Ga2Al2AsP2Sb (Cmm2)

This crystal was built from Ga2Al2As3Sb (Cmm2; itself made from AlAs by substitution) by replacing 66.7% of the As by P in an ordered pattern.

How was it computed?
Our DFT code relaxed the cell in HSE06, with our DFT code's soft PAW datasets, plane waves to 420 eV, Gaussian smearing of 0.02 eV. A copy was also relaxed with r2SCAN (our DFT code).

Computing times, on virtual CPUs of a shared AMD EPYC server
Method | k-points | One run
HSE06 (our DFT code) | 5×5×5 | 90 s on 2 CPUs
r2SCAN (our DFT code) | 5×5×5 | 57 s on 1 CPU
HISS (our DFT code) | 3×3×3 | 72 s on 1 CPU
One run is the wall time to compute the 8-atom cell from scratch, at fixed geometry with those k-points, plus any analysis of its bands, orbitals and charges, which differs between methods. Semilocal runs correct the energies, forces and stresses of HISS (our DFT code) for a coarse k-mesh, and a single run's time leaves them out.

Spin-orbit coupling is left out of the properties listed below, though the crystal holds Sb. The formation energy's elemental references include orthorhombic P.

Where are the atoms?
The crystal is orthorhombic (Cmm2). Its primitive cell in JSON:
{"lattice_angstrom": [[4.0262, 0.0, 4.0241], [-4.0262, 0.0, 4.0241], [0.0, -5.6975, 0.0]], "species": ["Al", "Al", "Ga", "Ga", "P", "P", "As", "Sb"], "fractional": [[0.7402, 0.2598, 0.9821], [0.2598, 0.7402, 0.9821], [0.7432, 0.7432, 0.5168], [0.2568, 0.2568, 0.5168], [0.0, 0.5, 0.7513], [0.5, 0.0, 0.7513], [0.5, 0.5, 0.2514], [0.0, 0.0, 0.2482]]}

What does the calculation predict?
Method | Band gap (eV) | Formation energy (eV/atom) | Volume per atom (Å³)
HSE06 | 1.15 | −0.460 | 23.08
r2SCAN | 0.83 | −0.459 | 23.03

In HSE06 the gap is direct. LDA in the program VASP disagrees on the band gap, giving 0.38 eV. PBEsol in our DFT code disagrees on the band gap, giving 0.41 eV.

What is known of its stability?
At 0 K, HSE06 finds no imaginary vibration at the zone centre. Its HSE06 energy of mixing from Ga2Al2As3Sb and Ga2Al2P3Sb in the Cmm2 structure is +3 meV/atom.